Relaxed structures: MgWO4

In MgWO4, one W atom in 4 was replaced by Nb or Te. All runs used one cell of 24 atoms, in which the atoms and the lattice relaxed.

Nb substituting for W in MgWO4 (P2/c), 1 in 4, spin-polarized, relaxed in r2SCAN (VASP):
24
Lattice="-4.6028 0 -4.9537 4.7473 0 -5.0012 -4.6751 -5.7209 0.0237" pbc="T T T"
Mg -2.244 -3.764 -8.683
W 0.126 -1.048 -8.711
O -3.611 -5.068 -7.859
O -3.307 -2.19 -7.91
O -0.899 -0.631 -7.144
O -1.094 -3.599 -6.96
Mg -2.247 -1.933 -6.21
W -4.651 -4.722 -6.107
O -3.401 -3.599 -5.46
O 1.287 -3.582 -5.479
O 1.083 -0.595 -5.375
O -3.596 -0.631 -5.275
O -0.884 -5.068 -4.561
O -5.675 -5.046 -4.611
O -1.188 -2.19 -4.51
O -5.828 -2.146 -4.465
Mg -2.25 -3.764 -3.737
Nb 0.054 -1.1 -3.733
O -3.413 -2.146 -2.954
O -3.567 -5.046 -2.808
O -0.975 -0.595 -2.091
O -1.179 -3.582 -1.987
W -4.59 -4.722 -1.312
Mg -2.319 -1.883 -1.232

Nb substituting for W in MgWO4 (P2/c), 1 in 4, spin-polarized, relaxed in PBEsol (VASP):
24
Lattice="-4.6423 0 -4.9581 4.7461 0 -4.9666 -4.6942 -5.6961 0.0043" pbc="T T T"
Mg -2.278 -3.789 -8.666
W 0.091 -1.018 -8.684
O -3.35 -2.177 -7.908
O -3.615 -5.084 -7.785
O -0.939 -0.613 -7.116
O -1.132 -3.558 -6.946
W -4.655 -4.679 -6.161
Mg -2.282 -1.903 -6.201
O -3.433 -3.558 -5.456
O 1.27 -3.551 -5.451
O 1.07 -0.598 -5.354
O -3.625 -0.613 -5.286
O -0.949 -5.084 -4.617
O -5.686 -5.049 -4.64
O -1.214 -2.177 -4.493
O -5.86 -2.138 -4.46
Mg -2.287 -3.789 -3.735
Nb 0.039 -1.077 -3.722
O -3.451 -2.138 -2.975
O -3.625 -5.049 -2.795
O -0.992 -0.598 -2.09
O -1.192 -3.551 -1.992
W -4.655 -4.679 -1.274
Mg -2.334 -1.886 -1.238

Te substituting for W in MgWO4 (P2/c), 1 in 4, relaxed in r2SCAN (VASP):
24
Lattice="-4.6092 0 -4.934 4.7519 0 -4.9795 -4.6805 -5.6616 0.0228" pbc="T T T"
Mg -2.25 -3.734 -8.666
W 0.125 -1.056 -8.674
O -3.357 -2.141 -7.889
O -3.531 -5.05 -7.735
O -0.901 -0.604 -7.138
O -1.124 -3.526 -6.95
W -4.545 -4.638 -6.204
Mg -2.251 -1.829 -6.185
O 1.295 -3.544 -5.483
O -3.378 -3.526 -5.419
O 1.1 -0.628 -5.308
O -3.601 -0.604 -5.231
O -5.613 -5.079 -4.595
O -0.971 -5.05 -4.634
O -5.814 -2.165 -4.454
O -1.145 -2.141 -4.48
Mg -2.252 -3.734 -3.703
Te 0.054 -0.938 -3.718
O -3.44 -2.165 -2.936
O -3.641 -5.079 -2.795
O -0.993 -0.628 -2.127
O -1.188 -3.544 -1.952
W -4.709 -4.638 -1.185
Mg -2.322 -1.894 -1.228

Te substituting for W in MgWO4 (P2/c), 1 in 4, relaxed in PBEsol (VASP):
24
Lattice="-4.6173 0 -4.9326 4.7685 0 -4.9859 -4.6929 -5.6661 0.0266" pbc="T T T"
Mg -2.245 -3.746 -8.671
W 0.132 -1.048 -8.679
O -3.353 -2.154 -7.888
O -3.536 -5.061 -7.739
O -0.894 -0.597 -7.142
O -1.123 -3.53 -6.946
W -4.551 -4.647 -6.207
Mg -2.252 -1.82 -6.186
O 1.303 -3.545 -5.491
O -3.381 -3.53 -5.425
O 1.11 -0.619 -5.322
O -3.61 -0.597 -5.23
O -5.626 -5.081 -4.603
O -0.968 -5.061 -4.632
O -1.151 -2.154 -4.484
O -5.826 -2.165 -4.447
Mg -2.259 -3.746 -3.701
Te 0.057 -0.942 -3.719
O -3.447 -2.165 -2.939
O -3.646 -5.081 -2.782
O -0.996 -0.619 -2.117
O -1.189 -3.545 -1.948
W -4.721 -4.647 -1.179
Mg -2.328 -1.896 -1.226
